Relaxed structures: TaAl

In TaAl, every Ta atom was replaced by Ti or Co. Each began in the structure of TaAl, and the atoms and the lattice relaxed within its symmetry.

TaAl (P4/mmm), relaxed in optB88-vdW (SIESTA):
{"group": "P4/mmm", "cell": {"a": 2.834, "c": 4.215}, "sites": [["Al", "1a", 0, 0, 0], ["Ta", "1d", 0.5, 0.5, 0.5]]}

CoAl (Pm-3m), relaxed in optB88-vdW (SIESTA):
{"group": "Pm-3m", "cell": {"a": 2.86}, "sites": [["Al", "1a", 0, 0, 0], ["Co", "1b", 0.5, 0.5, 0.5]]}

CoAl (P4/mmm), held on the lattice of TaAl, spin-polarized, relaxed in PBEsol (our DFT code):
{"group": "P4/mmm", "cell": {"a": 2.805, "c": 4.16}, "sites": [["Al", "1a", 0, 0, 0], ["Co", "1d", 0.5, 0.5, 0.5]]}

CoAl (P4/mmm), held on the lattice of TaAl, spin-polarized, relaxed in PBE (VASP):
{"group": "P4/mmm", "cell": {"a": 2.833, "c": 4.19}, "sites": [["Al", "1a", 0, 0, 0], ["Co", "1d", 0.5, 0.5, 0.5]]}

CoAl (P4/mmm), held on the lattice of TaAl, spin-polarized, relaxed in r2SCAN (our DFT code) (doubtful):
{"group": "P4/mmm", "cell": {"a": 2.82, "c": 4.164}, "sites": [["Al", "1a", 0, 0, 0], ["Co", "1d", 0.5, 0.5, 0.5]]}
